Relaxed structures: NbRuSb

Biaxial strain was applied to NbRuSb in the (001) plane. Positive strain is tensile. The atoms and the rest of the lattice relaxed, so that the only stress is the imposed one.

NbRuSb (F-43m), -1.2% biaxial strain in the (001) plane, relaxed in r2SCAN (VASP):
{"group": "I-4m2", "cell": {"a": 4.305, "c": 6.234}, "sites": [["Nb", "2a", 0, 0, 0], ["Ru", "2d", 0, 0.5, 0.75], ["Sb", "2b", 0, 0, 0.5]]}

NbRuSb (F-43m), -1.2% biaxial strain in the (001) plane, relaxed in PBEsol (Quantum ESPRESSO):
{"group": "I-4m2", "cell": {"a": 4.279, "c": 6.2}, "sites": [["Nb", "2a", 0, 0, 0], ["Ru", "2d", 0, 0.5, 0.75], ["Sb", "2b", 0, 0, 0.5]]}

NbRuSb (F-43m), -2.4% biaxial strain in the (001) plane, relaxed in r2SCAN (VASP):
{"group": "I-4m2", "cell": {"a": 4.253, "c": 6.311}, "sites": [["Nb", "2a", 0, 0, 0], ["Ru", "2d", 0, 0.5, 0.75], ["Sb", "2b", 0, 0, 0.5]]}

NbRuSb (F-43m), -2.4% biaxial strain in the (001) plane, relaxed in PBEsol (Quantum ESPRESSO):
{"group": "I-4m2", "cell": {"a": 4.227, "c": 6.279}, "sites": [["Nb", "2a", 0, 0, 0], ["Ru", "2d", 0, 0.5, 0.75], ["Sb", "2b", 0, 0, 0.5]]}

NbRuSb (F-43m), -3.6% biaxial strain in the (001) plane, relaxed in r2SCAN (VASP):
{"group": "I-4m2", "cell": {"a": 4.2, "c": 6.393}, "sites": [["Nb", "2a", 0, 0, 0], ["Ru", "2d", 0, 0.5, 0.75], ["Sb", "2b", 0, 0, 0.5]]}

NbRuSb (F-43m), -3.6% biaxial strain in the (001) plane, relaxed in PBEsol (Quantum ESPRESSO):
{"group": "I-4m2", "cell": {"a": 4.175, "c": 6.363}, "sites": [["Nb", "2a", 0, 0, 0], ["Ru", "2d", 0, 0.5, 0.75], ["Sb", "2b", 0, 0, 0.5]]}

NbRuSb (F-43m), -3.6% biaxial strain in the (001) plane, other dimensions held, relaxed in r2SCAN (VASP):
{"group": "I-4m2", "cell": {"a": 4.2, "c": 6.162}, "sites": [["Nb", "2a", 0, 0, 0], ["Ru", "2d", 0, 0.5, 0.75], ["Sb", "2b", 0, 0, 0.5]]}

NbRuSb (F-43m), -3.6% biaxial strain in the (001) plane, other dimensions held, relaxed in PBEsol (Quantum ESPRESSO):
{"group": "I-4m2", "cell": {"a": 4.175, "c": 6.126}, "sites": [["Nb", "2a", 0, 0, 0], ["Ru", "2d", 0, 0.5, 0.75], ["Sb", "2b", 0, 0, 0.5]]}
